Relaxed structures: Mg2CdS2Se

Films of Mg2CdS2Se with (100) faces were cut to different thicknesses. Each has the bulk's composition, and bare surfaces. Indices refer to the conventional cell of the ordered crystal (Cmc21). The in-plane lattice was held at the bulk's, and all atoms relaxed.

The (100) surface of Mg2CdS2Se (Cmc21), 6.2 Å film, relaxed in HSE06:
12
Lattice="7.145 0 0 0 6.6718 0 0 0 17.2909" pbc="T T F"
S 4.837 0.906 6.412
S 2.308 4.242 6.412
Mg 4.379 3.183 6.825
Mg 2.766 6.518 6.825
Cd 5.861 0.271 8.645
Se 1.323 0.891 8.645
Cd 1.284 3.607 8.645
Se 5.821 4.227 8.645
Mg 4.379 3.183 10.466
Mg 2.766 6.518 10.466
S 4.837 0.906 10.879
S 2.308 4.242 10.879

The (100) surface of Mg2CdS2Se (Cmc21), 6.2 Å film, relaxed in PBEsol:
12
Lattice="7.1137 0 0 0 6.6461 0 0 0 17.2909" pbc="T T F"
S 4.837 0.892 6.412
S 2.276 4.215 6.412
Mg 4.354 3.165 6.853
Mg 2.76 6.488 6.853
Cd 5.819 0.281 8.645
Se 1.297 0.907 8.645
Cd 1.295 3.604 8.645
Se 5.817 4.23 8.645
Mg 4.354 3.165 10.438
Mg 2.76 6.488 10.438
S 4.837 0.892 10.879
S 2.276 4.215 10.879

The (100) surface of Mg2CdS2Se (Cmc21), 6.2 Å film, relaxed in r2SCAN:
12
Lattice="7.1375 0 0 0 6.6676 0 0 0 17.2909" pbc="T T F"
S 4.832 0.903 6.405
S 2.305 4.236 6.405
Mg 4.382 3.183 6.821
Mg 2.755 6.517 6.821
Cd 5.848 0.273 8.645
Se 1.318 0.889 8.645
Cd 1.289 3.607 8.645
Se 5.819 4.223 8.645
Mg 4.382 3.183 10.47
Mg 2.755 6.517 10.47
S 4.832 0.903 10.885
S 2.305 4.236 10.885

The (100) surface of Mg2CdS2Se (Cmc21), 12.3 Å film, relaxed in HSE06:
24
Lattice="7.145 0 0 0 6.6718 0 0 0 23.4647" pbc="T T F"
S 4.814 0.869 6.372
S 2.331 4.205 6.372
Mg 4.369 3.126 6.875
Mg 2.776 6.462 6.875
Cd 5.881 0.189 8.54
Cd 1.264 3.525 8.54
Se 1.306 0.846 8.649
Se 5.839 4.182 8.649
S 4.739 0.924 10.746
S 2.406 4.26 10.746
Mg 2.445 0.05 10.826
Mg 4.7 3.386 10.826
Mg 6.018 0.05 12.639
Mg 1.127 3.386 12.639
S 1.167 0.924 12.719
S 5.978 4.26 12.719
Se 4.878 0.846 14.816
Se 2.267 4.182 14.816
Cd 2.308 0.189 14.925
Cd 4.837 3.525 14.925
Mg 0.796 3.126 16.59
Mg 6.349 6.462 16.59
S 1.242 0.869 17.093
S 5.903 4.205 17.093

The (100) surface of Mg2CdS2Se (Cmc21), 12.3 Å film, relaxed in PBEsol:
24
Lattice="7.1137 0 0 0 6.6461 0 0 0 23.4647" pbc="T T F"
S 4.814 0.851 6.389
S 2.3 4.174 6.389
Mg 4.333 3.096 6.936
Mg 2.78 6.419 6.936
Cd 5.852 0.193 8.554
Cd 1.262 3.516 8.554
Se 1.284 0.86 8.672
Se 5.83 4.183 8.672
S 4.723 0.924 10.733
S 2.39 4.247 10.733
Mg 2.432 0.057 10.833
Mg 4.682 3.38 10.833
Mg 5.989 0.057 12.631
Mg 1.125 3.38 12.631
S 1.166 0.924 12.732
S 5.947 4.247 12.732
Se 4.841 0.86 14.792
Se 2.273 4.183 14.792
Cd 2.295 0.193 14.911
Cd 4.819 3.516 14.911
Mg 0.776 3.096 16.528
Mg 6.337 6.419 16.528
S 1.257 0.851 17.075
S 5.857 4.174 17.075

The (100) surface of Mg2CdS2Se (Cmc21), 12.3 Å film, relaxed in r2SCAN:
24
Lattice="7.1375 0 0 0 6.6676 0 0 0 23.4647" pbc="T T F"
S 4.813 0.865 6.367
S 2.324 4.199 6.367
Mg 4.367 3.124 6.871
Mg 2.77 6.458 6.871
Cd 5.871 0.192 8.543
Cd 1.266 3.526 8.543
Se 1.304 0.845 8.647
Se 5.833 4.179 8.647
S 4.733 0.924 10.749
S 2.404 4.257 10.749
Mg 2.44 0.05 10.822
Mg 4.697 3.384 10.822
Mg 6.009 0.05 12.642
Mg 1.128 3.384 12.642
S 1.165 0.924 12.715
S 5.973 4.257 12.715
Se 4.873 0.845 14.818
Se 2.264 4.179 14.818
Cd 2.303 0.192 14.921
Cd 4.835 3.526 14.921
Mg 0.798 3.124 16.594
Mg 6.339 6.458 16.594
S 1.244 0.865 17.097
S 5.893 4.199 17.097

The (100) surface of Mg2CdS2Se (Cmc21), 18.5 Å film, relaxed in HSE06:
36
Lattice="7.145 0 0 0 6.6718 0 0 0 29.6385" pbc="T T F"
S 4.815 0.849 6.355
S 2.33 4.185 6.355
Mg 4.37 3.108 6.849
Mg 2.775 6.444 6.849
Cd 5.877 0.173 8.529
Cd 1.268 3.509 8.529
Se 1.303 0.829 8.619
Se 5.842 4.165 8.619
S 4.736 0.906 10.737
S 2.409 4.242 10.737
Mg 2.442 0.032 10.792
Mg 4.703 3.368 10.792
Mg 6.003 0.039 12.648
Mg 1.142 3.375 12.648
S 1.149 0.916 12.67
S 5.996 4.252 12.67
Cd 2.293 0.146 14.819
Se 4.857 0.822 14.819
Cd 4.852 3.482 14.819
Se 2.288 4.158 14.819
Mg 6.003 0.039 16.99
S 1.149 0.916 16.968
Mg 1.142 3.375 16.99
S 5.996 4.252 16.968
Mg 2.442 0.032 18.847
Mg 4.703 3.368 18.847
S 4.736 0.906 18.902
S 2.409 4.242 18.902
Se 1.303 0.829 21.019
Se 5.842 4.165 21.019
Cd 5.877 0.173 21.109
Cd 1.268 3.509 21.109
Mg 4.37 3.108 22.789
Mg 2.775 6.444 22.789
S 4.815 0.849 23.283
S 2.33 4.185 23.283

The (100) surface of Mg2CdS2Se (Cmc21), 18.5 Å film, relaxed in PBEsol:
36
Lattice="7.1137 0 0 0 6.6461 0 0 0 29.6385" pbc="T T F"
S 4.816 0.828 6.394
S 2.298 4.151 6.394
Mg 4.334 3.075 6.929
Mg 2.779 6.398 6.929
Cd 5.846 0.175 8.565
Cd 1.267 3.499 8.565
Se 1.281 0.841 8.66
Se 5.833 4.164 8.66
S 4.72 0.903 10.746
S 2.394 4.226 10.746
Mg 2.428 0.036 10.816
Mg 4.685 3.359 10.816
Mg 5.974 0.044 12.664
S 1.147 0.914 12.698
Mg 1.139 3.367 12.664
S 5.967 4.237 12.698
Cd 2.284 0.148 14.819
Se 4.82 0.835 14.819
Cd 4.83 3.471 14.819
Se 2.294 4.158 14.819
S 1.147 0.914 16.941
S 5.967 4.237 16.941
Mg 5.974 0.044 16.975
Mg 1.139 3.367 16.975
Mg 2.428 0.036 18.822
Mg 4.685 3.359 18.822
S 4.72 0.903 18.892
S 2.394 4.226 18.892
Se 1.281 0.841 20.978
Se 5.833 4.164 20.978
Cd 5.846 0.175 21.073
Cd 1.267 3.499 21.073
Mg 4.334 3.075 22.709
Mg 2.779 6.398 22.709
S 4.816 0.828 23.245
S 2.298 4.151 23.245

The (100) surface of Mg2CdS2Se (Cmc21), 18.5 Å film, relaxed in r2SCAN:
36
Lattice="7.1375 0 0 0 6.6676 0 0 0 29.6385" pbc="T T F"
S 4.814 0.845 6.352
S 2.323 4.179 6.352
Mg 4.368 3.106 6.847
Mg 2.769 6.439 6.847
Cd 5.867 0.176 8.534
Cd 1.271 3.51 8.534
Se 1.302 0.828 8.62
Se 5.836 4.162 8.62
S 4.73 0.906 10.741
S 2.407 4.24 10.741
Mg 2.437 0.032 10.79
Mg 4.7 3.366 10.79
Mg 5.996 0.039 12.651
S 1.147 0.916 12.669
Mg 1.141 3.373 12.651
S 5.99 4.25 12.669
Cd 2.291 0.148 14.819
Se 4.854 0.821 14.819
Cd 4.847 3.482 14.819
Se 2.284 4.154 14.819
Mg 5.996 0.039 16.988
S 1.147 0.916 16.969
Mg 1.141 3.373 16.988
S 5.99 4.25 16.969
Mg 2.437 0.032 18.848
Mg 4.7 3.366 18.848
S 4.73 0.906 18.897
S 2.407 4.24 18.897
Se 1.302 0.828 21.019
Se 5.836 4.162 21.019
Cd 5.867 0.176 21.104
Cd 1.271 3.51 21.104
Mg 4.368 3.106 22.792
Mg 2.769 6.439 22.792
S 4.814 0.845 23.286
S 2.323 4.179 23.286
